Relaxed structures from a DFT study of Hf on Ta's site in LiTaO3 (R3c)

They can include metastable forms and reference structures, such as a clean host or a free molecule. Learned potentials proposed many of the starting structures, and made any amorphous part.

A periodic cell (HfLi16O48Ta15, charge -1), relaxed in r2SCAN:
80
Lattice="5.1374 -8.8982 0 -5.1374 -8.8982 0 -5.1374 -2.9661 -9.201" pbc="T T T"
Li -5.144 -11.843 -9.19
Li -7.682 -7.411 -9.169
Li -2.572 -7.426 -9.178
Li -0.001 -11.854 -9.131
Ta -5.135 -14.83 -8.482
Ta -7.707 -10.375 -8.482
Ta -2.571 -10.385 -8.481
Ta -5.125 -5.926 -8.479
O -4.216 -19.431 -7.562
O -1.605 -11.73 -7.562
O -4.438 -4.418 -7.567
O -4.138 -16.156 -7.519
O -6.782 -15.027 -7.518
O -1.641 -15.039 -7.518
O -4.482 -13.3 -7.522
O -6.698 -11.7 -7.52
O -4.222 -10.576 -7.518
O -7.049 -8.843 -7.523
O -1.924 -8.844 -7.523
O -4.134 -7.261 -7.515
Li -2.539 -13.351 -6.859
Li -5.136 -8.893 -6.882
Li -0.012 -8.903 -6.863
Li -2.565 -4.434 -6.849
Ta -2.577 -16.311 -6.178
Ta -5.131 -11.873 -6.181
Hf 0.002 -11.861 -6.19
Ta -2.559 -7.408 -6.177
O -3.561 -17.641 -5.214
O -3.239 -14.797 -5.217
O -1.037 -13.259 -5.203
O -6.117 -13.197 -5.218
O -3.492 -12.056 -5.211
O -5.777 -10.332 -5.219
O -0.691 -10.266 -5.199
O -3.566 -8.731 -5.213
O -6.062 -7.62 -5.213
O -0.922 -7.589 -5.21
O -3.218 -5.882 -5.222
O -3.413 -3.157 -5.192
Li -0.003 -14.822 -4.604
Li -2.564 -10.373 -4.571
Li 2.577 -10.378 -4.572
Li 0.002 -5.925 -4.521
Ta -2.536 -13.349 -3.896
Ta -5.136 -8.899 -3.885
Ta -0.016 -8.921 -3.892
Ta -2.582 -4.418 -3.894
O -1.642 -17.999 -2.917
O -1.576 -14.678 -2.892
O -4.213 -13.556 -2.932
O 0.922 -13.546 -2.911
O -1.918 -11.815 -2.913
O -4.135 -10.223 -2.921
O 1.002 -10.222 -2.909
O -1.648 -9.086 -2.892
O -4.486 -7.37 -2.918
O 0.646 -7.366 -2.929
O -1.564 -5.767 -2.929
O -1.903 -2.92 -2.893
Li 0.001 -11.862 -2.253
Li -2.551 -7.391 -2.255
Li 2.544 -7.409 -2.25
Li 0.019 -2.99 -2.262
Ta 0.003 -14.836 -1.585
Ta -2.572 -10.378 -1.582
Ta 2.576 -10.378 -1.579
Ta 0 -5.928 -1.61
O -0.998 -16.151 -0.617
O -0.639 -13.297 -0.617
O -3.566 -11.719 -0.635
O 1.571 -11.701 -0.613
O -0.922 -10.584 -0.613
O -3.219 -8.854 -0.619
O 1.912 -8.842 -0.636
O -1.006 -7.251 -0.633
O -3.479 -6.127 -0.634
O 1.644 -6.139 -0.626
O -0.635 -4.394 -0.632
O -0.924 -1.678 -0.608

A periodic cell (HfLi16O48Ta15, charge +1), relaxed in r2SCAN:
80
Lattice="5.1374 -8.8982 0 -5.1374 -8.8982 0 -5.1374 -2.9661 -9.201" pbc="T T T"
Li -2.646 -16.314 -9.162
Li -5.1 -11.904 -9.147
Li -2.552 -7.414 -9.139
Ta -5.221 -6.127 -8.572
Ta -5.157 -14.822 -8.469
Ta -7.676 -10.391 -8.475
Ta -2.575 -10.349 -8.487
O -4.227 -19.396 -7.588
O -1.728 -15.136 -7.601
O -1.545 -11.647 -7.58
O -4.154 -16.135 -7.494
O -6.801 -15.014 -7.509
O -4.466 -13.286 -7.536
O -6.695 -11.712 -7.479
O -4.212 -10.574 -7.517
O -7.063 -8.879 -7.493
O -1.907 -8.811 -7.545
O -4.154 -7.3 -7.508
O -4.715 -4.625 -7.163
Li -2.47 -13.344 -6.991
Li -5.157 -17.667 -6.923
Li -5.141 -8.927 -6.812
Li -2.527 -4.466 -6.729
Ta -2.573 -16.321 -6.172
Ta -5.089 -11.878 -6.188
Hf 0.072 -11.617 -6.199
Ta -2.57 -7.425 -6.169
O -0.48 -13.583 -5.948
O -3.366 -12.104 -5.254
O -3.601 -17.641 -5.221
O -3.13 -14.74 -5.201
O -6.069 -13.182 -5.195
O -5.717 -10.356 -5.201
O -3.561 -8.73 -5.195
O -6.068 -7.659 -5.219
O -0.92 -7.617 -5.212
O -3.143 -5.875 -5.205
O -3.38 -3.116 -5.187
O -0.778 -10.28 -5.076
Li -5.053 -6.027 -4.608
Li -0.076 -5.968 -4.612
Li -7.653 -10.351 -4.533
Li -2.622 -10.377 -4.522
Ta -5.136 -8.901 -3.875
Ta -0.029 -8.905 -3.868
Ta -2.571 -4.379 -3.887
Ta -2.74 -13.334 -3.789
O -1.529 -14.589 -3.013
O -1.629 -18.007 -2.902
O 0.928 -13.513 -2.929
O -1.928 -11.826 -2.923
O -4.111 -10.221 -2.908
O 1.006 -10.189 -2.891
O -4.496 -7.346 -2.941
O 0.673 -7.315 -2.945
O -1.55 -5.758 -2.924
O -1.897 -2.897 -2.872
O -4.288 -13.459 -2.833
O -1.641 -9.049 -2.815
Li -2.522 -16.3 -2.271
Li -2.61 -7.361 -2.327
Li -0.047 -2.871 -2.257
Li -0.008 -11.841 -2.233
Ta 0.018 -14.796 -1.604
Ta -2.568 -10.355 -1.557
Ta 2.557 -10.374 -1.554
Ta -0.043 -6.04 -1.601
O -1.053 -16.096 -0.698
O -0.633 -13.281 -0.619
O 1.55 -11.692 -0.612
O -0.929 -10.585 -0.604
O -3.261 -8.888 -0.553
O 1.923 -8.824 -0.624
O -1.004 -7.329 -0.612
O -3.478 -6.154 -0.649
O 1.61 -6.095 -0.63
O -0.723 -4.47 -0.617
O -0.923 -1.692 -0.564
O -3.605 -11.666 -0.528
Li 5.043 -8.822 -0.056

A periodic cell (HfLi16O48Ta15, charge +3), relaxed in r2SCAN:
80
Lattice="5.1374 -8.8982 0 -5.1374 -8.8982 0 -5.1374 -2.9661 -9.201" pbc="T T T"
Li -5.104 -11.893 -9.118
Li -2.454 -7.496 -9.108
Ta -5.023 -6.146 -8.781
Ta -5.15 -14.786 -8.479
Ta -2.604 -10.366 -8.475
Ta -7.66 -10.332 -8.461
O -4.218 -19.267 -7.516
O -3.978 -16.003 -7.49
O -6.75 -15.053 -7.491
O -4.542 -13.225 -7.542
O -1.588 -11.698 -7.535
O -4.229 -10.566 -7.485
O -7.047 -8.759 -7.518
O -1.912 -8.836 -7.538
O -4.132 -7.272 -7.522
O -6.75 -11.655 -7.424
O -4.557 -4.572 -7.336
O -1.394 -14.66 -7.231
Li -5.157 -17.559 -6.971
Li -2.725 -13.187 -6.968
Li -5.127 -8.881 -6.834
Li -2.484 -4.486 -6.714
O -0.416 -13.98 -6.361
Hf 0.048 -11.576 -6.303
Ta -5.148 -11.85 -6.16
Ta -2.576 -7.448 -6.164
Ta -2.584 -16.357 -6.073
O -3.561 -17.647 -5.164
O -3.117 -14.737 -5.154
O -6.121 -13.173 -5.19
O -3.412 -12.131 -5.236
O -5.766 -10.343 -5.162
O -3.564 -8.753 -5.191
O -6.037 -7.635 -5.198
O -0.888 -7.644 -5.236
O -3.156 -5.913 -5.19
O -3.527 -3.221 -5.187
O -0.75 -10.307 -5.068
Li -0.098 -5.957 -4.67
Li -2.628 -10.416 -4.58
Li -4.995 -6.117 -4.462
Li -2.56 -1.547 -4.494
Ta -5.142 -8.907 -3.857
Ta -0.049 -8.926 -3.871
Ta -2.615 -4.417 -3.88
Ta -2.778 -13.329 -3.73
O -1.562 -14.587 -2.96
O -1.623 -18.004 -2.866
O 0.892 -13.556 -2.917
O -1.928 -11.805 -2.939
O -4.11 -10.212 -2.877
O 0.996 -10.184 -2.877
O -4.513 -7.35 -2.924
O 0.657 -7.332 -2.927
O -1.57 -5.757 -2.889
O -1.961 -2.89 -2.92
O -4.33 -13.442 -2.781
O -1.66 -9.009 -2.812
Li -5.245 -11.731 -2.478
Li -0.006 -11.863 -2.279
Li 2.6 -7.418 -2.251
Li -2.645 -7.313 -2.302
Ta -0.022 -14.82 -1.581
Ta 2.547 -10.375 -1.556
Ta -2.525 -10.286 -1.592
Ta -0.038 -6.075 -1.619
O -1.068 -16.125 -0.665
O -3.491 -6.196 -0.651
O -0.595 -13.301 -0.566
O -3.495 -11.761 -0.6
O 1.579 -11.7 -0.595
O -0.91 -10.585 -0.617
O 1.92 -8.844 -0.599
O -1.013 -7.323 -0.582
O 1.591 -6.112 -0.605
O -0.89 -1.756 -0.612
O -3.252 -8.922 -0.477
O -0.784 -4.497 -0.546
Li -0.094 -17.767 -0.248
Li 2.405 -13.411 -0.086

A periodic cell (HfLi16O48Ta15, charge +2, atomic moments summing to 0.9 μB), relaxed in r2SCAN:
80
Lattice="5.1374 -8.8982 0 -5.1374 -8.8982 0 -5.1374 -2.9661 -9.201" pbc="T T T"
Li -2.694 -16.33 -9.152
Li -5.106 -11.918 -9.135
Li -2.548 -7.424 -9.133
Ta -5.238 -6.201 -8.647
Ta -5.172 -14.824 -8.475
Ta -7.654 -10.373 -8.488
Ta -2.57 -10.368 -8.475
O -4.219 -19.31 -7.578
O -1.687 -15.067 -7.56
O -4.129 -16.107 -7.495
O -6.802 -15.032 -7.506
O -4.513 -13.273 -7.538
O -6.707 -11.683 -7.464
O -1.542 -11.695 -7.533
O -4.203 -10.58 -7.497
O -7.05 -8.845 -7.514
O -1.911 -8.831 -7.527
O -4.159 -7.284 -7.511
O -4.606 -4.574 -7.245
Li -2.608 -13.353 -7.068
Li -5.157 -17.605 -6.919
Li -5.137 -8.922 -6.801
Li -7.544 -13.36 -6.708
Ta -2.563 -16.318 -6.167
Ta -5.095 -11.866 -6.174
Hf 0.086 -11.53 -6.236
Ta -2.577 -7.432 -6.168
O -0.203 -13.67 -6.083
O -3.599 -17.626 -5.217
O -3.094 -14.712 -5.212
O -6.093 -13.178 -5.201
O -3.382 -12.111 -5.238
O -5.739 -10.353 -5.189
O -3.573 -8.736 -5.197
O -6.061 -7.658 -5.211
O -0.924 -7.615 -5.207
O -3.159 -5.885 -5.198
O -3.429 -3.148 -5.19
O -0.777 -10.265 -5.076
Li -0.072 -5.963 -4.645
Li -2.623 -10.383 -4.514
Li 2.603 -10.363 -4.513
Li -5.03 -6.123 -4.499
Ta -5.145 -8.914 -3.865
Ta -0.041 -8.912 -3.862
Ta -2.577 -4.402 -3.871
Ta -2.757 -13.335 -3.76
O -1.533 -14.593 -3.004
O 0.691 -7.324 -2.95
O -1.633 -18.017 -2.888
O 0.915 -13.527 -2.927
O -1.935 -11.822 -2.922
O -4.112 -10.22 -2.9
O 1.006 -10.189 -2.888
O -4.513 -7.352 -2.935
O -1.553 -5.773 -2.924
O -1.91 -2.904 -2.878
O -4.308 -13.467 -2.814
O -1.645 -9.052 -2.809
Li -2.506 -16.316 -2.274
Li -5.188 -11.758 -2.313
Li -2.627 -7.368 -2.327
Li -0.017 -11.845 -2.244
Ta 0.007 -14.802 -1.59
Ta 2.548 -10.385 -1.552
Ta -0.018 -6.087 -1.627
Ta -2.582 -10.358 -1.544
O -1.051 -16.112 -0.673
O -3.477 -6.158 -0.657
O -0.642 -13.29 -0.609
O 1.543 -11.698 -0.608
O -0.936 -10.591 -0.606
O 1.932 -8.841 -0.6
O -0.997 -7.34 -0.613
O 1.602 -6.118 -0.606
O -0.766 -4.514 -0.628
O -0.922 -1.718 -0.56
O -3.616 -11.691 -0.549
O -3.264 -8.894 -0.524
Li -0.087 -17.744 -0.148

A periodic cell (HfLi16O48Ta15, charge +2, atomic moments summing to 0.8 μB), relaxed in r2SCAN:
80
Lattice="5.1374 -8.8982 0 -5.1374 -8.8982 0 -5.1374 -2.9661 -9.201" pbc="T T T"
Li -5.131 -11.931 -9.153
Li -7.68 -7.392 -9.184
Li -2.569 -7.38 -9.132
Ta -5.149 -14.85 -8.487
Ta -7.654 -10.354 -8.481
Ta -2.671 -10.347 -8.536
Ta -5.114 -5.905 -8.494
O -4.202 -19.231 -7.557
O -1.827 -11.814 -7.575
O -4.487 -4.34 -7.577
O -4.087 -16.078 -7.476
O -6.794 -15.076 -7.527
O -1.615 -14.998 -7.527
O -4.588 -13.275 -7.516
O -4.287 -10.581 -7.53
O -1.941 -8.906 -7.503
O -7.003 -8.815 -7.519
O -4.121 -7.229 -7.512
O -6.799 -11.696 -7.416
Li -7.699 -13.419 -7.038
Li -2.744 -13.444 -7.002
Li -5.111 -8.875 -6.856
Li -5.128 -17.606 -6.824
Hf -0.177 -11.582 -6.609
Ta -2.483 -16.31 -6.193
Ta -5.159 -11.858 -6.165
Ta -2.574 -7.431 -6.18
O -3.006 -14.655 -5.251
O -3.532 -17.554 -5.199
O -6.211 -13.155 -5.182
O -3.468 -12.095 -5.216
O -5.785 -10.326 -5.202
O -0.68 -10.224 -5.241
O -3.557 -8.755 -5.204
O -6 -7.614 -5.205
O -0.906 -7.581 -5.242
O -3.184 -5.899 -5.174
O -0.148 -13.077 -5.027
O 1.022 -12.377 -4.973
Li -5.095 -14.879 -4.645
Li -2.539 -10.385 -4.567
Li -2.482 -19.082 -4.414
Li -5.043 -6.092 -4.391
Ta -5.109 -8.925 -3.879
Ta -0.028 -8.903 -3.912
Ta -2.716 -13.345 -3.775
Ta -2.508 -4.599 -3.772
O -1.887 -11.812 -2.976
O 1.009 -10.225 -2.972
O -2.006 -2.923 -3.004
O -1.632 -18.022 -2.923
O -1.552 -14.612 -2.924
O -4.306 -13.509 -2.891
O -4.124 -10.23 -2.889
O -1.639 -9.085 -2.899
O -4.516 -7.395 -2.872
O 0.644 -7.314 -2.949
O 0.992 -13.624 -2.786
O -1.57 -5.881 -2.833
Li -2.561 -16.33 -2.355
Li 0.025 -11.887 -2.295
Li -2.619 -7.483 -2.219
Li -0.073 -2.92 -2.219
Ta -2.531 -10.389 -1.588
Ta 2.517 -10.384 -1.596
Ta -0.002 -14.845 -1.521
Ta -0.003 -5.998 -1.53
O 1.867 -8.836 -0.681
O -0.94 -1.736 -0.692
O -1.019 -16.195 -0.599
O -0.66 -13.325 -0.57
O -3.55 -11.7 -0.624
O 1.553 -11.707 -0.615
O -0.902 -10.605 -0.624
O -3.162 -8.847 -0.612
O -0.948 -7.307 -0.552
O -3.46 -6.152 -0.61
O 1.676 -6.098 -0.633
O -0.624 -4.422 -0.622
Li -5.117 -8.953 -0.542

A periodic cell (HfLi16O48Ta15, charge +1), relaxed in r2SCAN:
80
Lattice="5.1374 -8.8982 0 -5.1374 -8.8982 0 -5.1374 -2.9661 -9.201" pbc="T T T"
Li -5.121 -11.837 -9.118
Li -2.494 -7.511 -9.056
Ta -5.14 -14.824 -8.483
Ta -7.698 -10.378 -8.475
Ta -2.541 -10.439 -8.487
Ta -5.316 -6.173 -8.536
O -3.93 -4.722 -8.225
O -1.509 -11.8 -7.598
O -4.201 -19.521 -7.545
O -4.107 -16.147 -7.527
O -6.765 -15.1 -7.516
O -4.478 -13.315 -7.514
O -6.663 -11.69 -7.534
O -4.176 -10.625 -7.509
O -1.921 -8.885 -7.527
O -7.061 -8.817 -7.536
O -4.187 -7.329 -7.518
O -1.667 -14.972 -7.415
Li -5.129 -17.752 -6.964
Li -7.583 -13.36 -6.851
Li -2.57 -13.308 -6.82
Li -5.138 -8.966 -6.841
Ta -5.125 -11.887 -6.175
Ta -2.568 -7.451 -6.168
Ta -2.597 -16.337 -6.147
Hf -0.07 -11.745 -6.097
O -3.434 -3.258 -5.29
O -3.59 -17.715 -5.247
O -3.253 -14.833 -5.161
O -1.037 -13.25 -5.186
O -6.127 -13.214 -5.241
O -3.477 -12.09 -5.208
O -5.756 -10.354 -5.207
O -3.58 -8.763 -5.207
O -6.09 -7.648 -5.193
O -0.917 -7.613 -5.216
O -3.238 -5.923 -5.247
O -0.788 -10.268 -5.115
Li -0.025 -14.845 -4.56
Li -2.667 -10.39 -4.627
Li -0.037 -5.912 -4.596
Li -2.512 -1.579 -4.594
Ta -2.534 -13.369 -3.879
Ta -5.142 -8.898 -3.866
Ta 0.051 -8.903 -3.918
Ta -2.61 -4.463 -3.921
O -1.533 -5.769 -2.956
O -1.959 -2.918 -2.964
O -1.643 -18.034 -2.906
O -1.572 -14.694 -2.893
O 0.914 -13.571 -2.917
O -4.206 -13.53 -2.887
O -4.121 -10.224 -2.879
O 0.965 -10.236 -2.912
O -1.622 -8.987 -2.885
O -4.495 -7.368 -2.927
O 0.71 -7.377 -2.933
O -1.988 -11.829 -2.801
Li -5.194 -11.866 -2.503
Li 0.001 -11.903 -2.215
Li 2.623 -7.443 -2.224
Li -2.584 -7.304 -2.234
Ta -2.448 -10.208 -1.681
Ta 0.051 -6.007 -1.654
Ta -0.008 -14.84 -1.579
Ta 2.558 -10.413 -1.584
O -3.193 -8.767 -0.679
O -0.673 -4.442 -0.654
O -0.998 -16.179 -0.636
O -0.646 -13.304 -0.618
O 1.549 -11.74 -0.635
O -0.904 -10.559 -0.606
O 1.924 -8.869 -0.637
O -0.989 -7.239 -0.63
O 1.656 -6.16 -0.61
O -3.496 -6.14 -0.625
O -0.955 -1.772 -0.604
O -3.517 -11.43 -0.263
Li 2.427 -13.413 -0.007
Li -5.112 -8.941 -0.028

A periodic cell (HfLi38O114Ta37, charge -1), relaxed in r2SCAN:
190
Lattice="7.706 10.3812 4.6005 12.8434 -1.483 -4.6005 -5.1374 11.8642 -4.6005" pbc="T T T"
Li 7.705 10.384 -9.142
O 8.392 8.924 -7.559
O 6.102 10.517 -7.559
O 8.625 11.704 -7.56
Li 5.154 8.891 -6.855
Li 10.276 8.907 -6.851
Li 7.694 13.342 -6.859
Ta 10.272 5.936 -6.178
Ta 2.576 10.38 -6.178
Hf 7.706 10.382 -6.186
Ta 10.272 14.824 -6.177
O 12.202 3.013 -5.224
O 9.272 4.606 -5.223
O 6.778 5.725 -5.225
O 11.923 5.723 -5.224
O 4.466 7.449 -5.216
O 9.63 7.454 -5.212
O 6.659 8.989 -5.193
O 11.867 9.041 -5.215
O 1.564 9.06 -5.223
O -0.924 10.175 -5.223
O 4.208 10.183 -5.209
O 9.434 10.173 -5.19
O 1.924 11.915 -5.226
O 12.204 11.906 -5.225
O 7.024 11.984 -5.192
O 4.139 13.514 -5.223
O 9.284 13.511 -5.209
O 11.926 14.624 -5.225
O 6.788 14.655 -5.215
O 9.635 16.364 -5.225
O 11.843 17.959 -5.222
Li 10.277 2.963 -4.565
Li 2.563 7.418 -4.558
Li 7.696 7.418 -4.584
Li 12.845 7.407 -4.558
Li -0.001 11.863 -4.565
Li 5.145 11.872 -4.568
Li 10.279 11.855 -4.567
Li 7.713 16.317 -4.558
Li 12.846 16.314 -4.564
Ta 10.276 -0.01 -3.875
Ta 12.852 4.449 -3.883
Ta 7.705 4.452 -3.881
Ta -0.004 8.889 -3.883
Ta 5.171 8.896 -3.895
Ta 10.258 8.929 -3.894
Ta -2.578 13.35 -3.875
Ta 2.571 13.346 -3.881
Ta 7.687 13.318 -3.895
Ta 12.84 13.345 -3.881
Ta 10.269 17.804 -3.883
Ta 15.419 17.803 -3.874
O 8.618 -0.2 -2.926
O 5.788 1.533 -2.923
O 10.915 1.533 -2.925
O 3.573 3.126 -2.924
O 8.706 3.13 -2.922
O 13.848 3.124 -2.92
O 6.058 4.246 -2.924
O 11.197 4.246 -2.928
O 3.214 5.973 -2.918
O 8.351 5.981 -2.921
O 13.495 5.979 -2.925
O 0.998 7.571 -2.922
O 6.128 7.565 -2.894
O 11.29 7.579 -2.925
O -1.651 8.691 -2.922
O 3.487 8.679 -2.927
O 8.632 8.694 -2.907
O 13.77 8.697 -2.917
O 0.646 10.427 -2.929
O 5.781 10.425 -2.909
O 10.936 10.425 -2.896
O 16.056 10.432 -2.926
O -1.562 12.028 -2.922
O 3.572 12.024 -2.919
O 8.706 12.028 -2.906
O 13.843 12.023 -2.923
O 0.925 13.141 -2.924
O 11.195 13.141 -2.92
O 16.328 13.146 -2.922
O 6.054 13.157 -2.895
O -1.915 14.884 -2.927
O 3.216 14.878 -2.925
O 8.341 14.889 -2.928
O 13.485 14.875 -2.925
O 1.001 16.468 -2.92
O 6.133 16.477 -2.915
O 11.274 16.473 -2.926
O 16.414 16.463 -2.924
O 3.487 17.589 -2.925
O 8.625 17.597 -2.924
O 13.765 17.585 -2.923
O 10.921 19.331 -2.922
Li 7.709 1.486 -2.264
Li 0 5.93 -2.265
Li 5.135 5.926 -2.257
Li 10.279 5.941 -2.273
Li 15.413 5.932 -2.264
Li 2.574 10.372 -2.274
Li 7.705 10.38 -2.258
Li 12.849 10.381 -2.256
Li 0.002 14.824 -2.264
Li 5.133 14.834 -2.257
Li 10.264 14.828 -2.273
Li 15.406 14.83 -2.264
Li 7.704 19.279 -2.265
Ta 0.004 2.964 -1.578
Ta 5.138 2.963 -1.579
Ta 10.284 2.97 -1.579
Ta 2.581 7.427 -1.591
Ta 7.705 7.412 -1.58
Ta 12.826 7.417 -1.591
Ta 17.981 7.418 -1.577
Ta 0 11.852 -1.579
Ta 5.137 11.864 -1.579
Ta 10.277 11.863 -1.579
Ta 15.414 11.864 -1.579
Ta 2.567 16.314 -1.578
Ta 7.712 16.296 -1.591
Ta 12.834 16.318 -1.579
Ta 5.134 20.759 -1.578
O 1.928 0.048 -0.626
O 4.14 1.641 -0.628
O 1.662 2.768 -0.638
O 6.788 2.762 -0.621
O 4.496 4.5 -0.625
O 9.627 4.503 -0.628
O 1.567 6.096 -0.624
O 6.71 6.089 -0.612
O 11.841 6.089 -0.62
O 4.219 7.207 -0.617
O 9.355 7.21 -0.618
O 14.489 7.207 -0.625
O 1.924 8.949 -0.623
O 7.064 8.945 -0.617
O 12.201 8.95 -0.618
O 17.324 8.955 -0.638
O 4.136 10.539 -0.617
O 9.274 10.542 -0.615
O 14.408 10.542 -0.622
O 19.545 10.544 -0.625
O 1.655 11.659 -0.627
O 6.784 11.658 -0.617
O 11.923 11.666 -0.612
O 17.06 11.663 -0.629
O 4.488 13.392 -0.614
O 9.63 13.396 -0.619
O 14.766 13.397 -0.622
O 1.568 14.987 -0.62
O 6.702 14.99 -0.616
O 11.839 14.983 -0.626
O 4.218 16.105 -0.624
O 9.357 16.108 -0.621
O 1.922 17.842 -0.63
O 7.066 17.844 -0.627
O 4.136 19.423 -0.636
O 1.646 20.554 -0.624
Li 7.709 4.446 0.037
Li 2.573 4.454 0.032
Li 5.139 8.896 0.035
Li 10.276 8.898 0.036
Li 15.406 8.897 0.033
Li 2.567 13.346 0.037
Li 7.706 13.347 0.035
Li 12.846 13.349 0.037
Li 5.142 17.79 0.033
Ta 5.137 5.931 0.723
Ta 10.274 5.931 0.719
Ta 2.568 10.38 0.719
Ta 7.705 10.38 0.721
Ta 12.843 10.381 0.723
Ta 5.135 14.829 0.723
Ta 10.274 14.83 0.719
O 3.491 5.727 1.68
O 5.783 7.465 1.677
O 10.921 7.468 1.673
O 3.574 9.055 1.676
O 8.706 9.056 1.681
O 13.844 9.059 1.682
O 6.057 10.178 1.679
O 11.194 10.176 1.678
O 8.354 11.912 1.678
O 6.14 13.506 1.679
O 8.622 14.623 1.674
O 5.783 16.361 1.679
Li 7.704 7.41 2.337
Li 5.135 11.866 2.337
Li 10.278 11.864 2.337

A periodic cell (HfLi38O114Ta37, charge +1), relaxed in r2SCAN:
190
Lattice="7.706 10.3812 4.6005 12.8434 -1.483 -4.6005 -5.1374 11.8642 -4.6005" pbc="T T T"
O 6.166 10.572 -7.568
O 8.646 11.744 -7.61
O 8.143 8.714 -7.171
Li 5.23 8.889 -6.987
Li 7.69 13.463 -6.906
Li 10.327 8.866 -6.734
Ta 10.283 5.918 -6.179
Ta 2.601 10.342 -6.209
Hf 7.797 10.635 -6.211
Ta 10.27 14.818 -6.169
O 7.257 8.654 -5.952
O 4.325 10.13 -5.266
O 12.2 3.006 -5.206
O 9.276 4.6 -5.213
O 6.786 5.699 -5.241
O 11.939 5.696 -5.233
O 9.699 7.443 -5.2
O 4.578 7.508 -5.222
O 11.867 9.043 -5.215
O 1.607 9.055 -5.198
O -0.915 10.165 -5.222
O 9.467 10.226 -5.185
O 1.965 11.882 -5.218
O 12.2 11.907 -5.22
O 4.14 13.502 -5.216
O 9.256 13.495 -5.224
O 11.916 14.61 -5.214
O 6.782 14.67 -5.202
O 9.632 16.352 -5.211
O 11.829 17.95 -5.222
O 6.955 12.004 -5.13
Li 10.274 2.954 -4.557
Li 7.798 7.311 -4.596
Li 2.531 7.366 -4.585
Li 0.025 11.833 -4.572
Li 7.702 16.328 -4.554
Li 12.774 16.287 -4.572
Li 12.816 7.409 -4.534
Li 5.121 11.865 -4.54
Li 10.306 11.884 -4.519
Ta 15.336 17.595 -3.991
Ta 10.286 0.014 -3.872
Ta 7.715 4.434 -3.88
Ta 12.813 4.45 -3.852
Ta 0.001 8.891 -3.871
Ta 10.264 8.953 -3.879
Ta 2.555 13.3 -3.904
Ta 12.843 13.327 -3.869
Ta -2.5 13.358 -3.917
Ta 7.689 13.354 -3.853
Ta 10.253 17.786 -3.88
Ta 4.957 8.899 -3.795
O 6.151 7.632 -3.006
O 5.8 10.413 -2.975
O 1.011 16.457 -2.959
O 13.683 17.5 -3.032
O 8.641 -0.208 -2.908
O 5.793 1.53 -2.912
O 10.921 1.56 -2.922
O 3.58 3.142 -2.921
O 8.702 3.125 -2.909
O 13.848 3.132 -2.911
O 6.056 4.247 -2.919
O 11.177 4.256 -2.907
O 3.21 6.024 -2.937
O 8.338 5.993 -2.945
O 13.481 5.975 -2.913
O 0.994 7.568 -2.897
O 11.292 7.597 -2.91
O -1.651 8.683 -2.921
O 8.61 8.713 -2.945
O 13.777 8.696 -2.895
O 3.404 8.758 -2.864
O 0.641 10.432 -2.926
O 10.946 10.432 -2.866
O 16.062 10.421 -2.915
O -1.573 12.014 -2.92
O 3.582 12.004 -2.932
O 8.71 12.047 -2.891
O 13.848 12.005 -2.921
O 0.922 13.134 -2.93
O 11.196 13.132 -2.913
O 16.326 13.134 -2.921
O 6.062 13.169 -2.856
O 3.24 14.849 -2.931
O 13.484 14.849 -2.905
O -1.91 14.887 -2.929
O 8.349 14.915 -2.92
O 16.401 16.414 -2.93
O 6.125 16.483 -2.911
O 11.241 16.469 -2.895
O 3.471 17.591 -2.919
O 8.611 17.611 -2.917
O 10.941 19.321 -2.93
Li 7.715 1.474 -2.272
Li -0.026 5.919 -2.264
Li 5.139 5.948 -2.278
Li 15.405 5.932 -2.251
Li 10.263 5.96 -2.273
Li -0.007 14.827 -2.26
Li 10.262 14.826 -2.26
Li 7.688 19.28 -2.26
Li 2.515 10.432 -2.186
Li 7.699 10.39 -2.249
Li 12.853 10.376 -2.241
Li 5.165 14.827 -2.247
Li 15.405 14.791 -2.235
Ta 0.016 2.979 -1.579
Ta 5.153 2.985 -1.591
Ta 10.272 2.968 -1.552
Ta 7.702 7.432 -1.599
Ta 12.821 7.423 -1.577
Ta 17.977 7.409 -1.562
Ta -0.003 11.855 -1.568
Ta 5.135 11.863 -1.572
Ta 10.279 11.863 -1.555
Ta 15.417 11.855 -1.574
Ta 2.597 16.212 -1.647
Ta 7.702 16.309 -1.58
Ta 12.851 16.304 -1.592
Ta 5.141 20.776 -1.568
Ta 2.514 7.366 -1.519
O 1.676 2.763 -0.657
O 6.668 6.116 -0.669
O 1.878 17.783 -0.659
O 1.907 0.041 -0.602
O 4.153 1.624 -0.642
O 6.789 2.748 -0.62
O 4.485 4.491 -0.618
O 9.603 4.504 -0.615
O 1.567 6.041 -0.591
O 11.82 6.099 -0.61
O 4.201 7.212 -0.624
O 9.333 7.216 -0.629
O 14.484 7.196 -0.618
O 1.902 8.917 -0.584
O 7.055 8.949 -0.625
O 12.204 8.944 -0.587
O 17.344 8.942 -0.615
O 4.131 10.525 -0.626
O 9.274 10.538 -0.606
O 14.408 10.535 -0.608
O 19.535 10.561 -0.645
O 1.657 11.642 -0.629
O 6.782 11.639 -0.623
O 11.922 11.662 -0.581
O 17.06 11.665 -0.626
O 4.48 13.373 -0.607
O 9.639 13.408 -0.605
O 14.766 13.387 -0.617
O 1.561 14.972 -0.634
O 6.689 14.995 -0.625
O 11.834 15.014 -0.612
O 4.209 16.099 -0.632
O 9.345 16.107 -0.616
O 7.073 17.857 -0.618
O 1.652 20.54 -0.584
O 4.115 19.485 -0.525
Li 7.683 4.465 -0.013
Li 10.272 8.895 0.042
Li 15.416 8.886 0.012
Li 7.701 13.346 0.029
Li 12.841 13.353 0.033
Li 5.162 17.785 0.043
Li 2.569 4.428 0.066
Li 5.136 8.893 0.057
Li 2.563 13.327 0.054
Ta 5.129 5.932 0.722
Ta 10.262 5.927 0.722
Ta 2.571 10.371 0.736
Ta 7.704 10.379 0.729
Ta 12.854 10.382 0.735
Ta 5.134 14.82 0.729
Ta 10.273 14.842 0.727
O 3.493 5.723 1.689
O 5.785 7.454 1.684
O 10.882 7.458 1.704
O 3.583 9.052 1.688
O 8.708 9.055 1.695
O 13.872 9.054 1.704
O 6.069 10.164 1.699
O 11.205 10.17 1.711
O 8.35 11.913 1.674
O 6.15 13.51 1.669
O 8.624 14.643 1.681
O 5.786 16.353 1.673
Li 7.696 7.415 2.254
Li 5.151 11.866 2.344
Li 10.276 11.885 2.306
Li 7.646 10.437 4.527
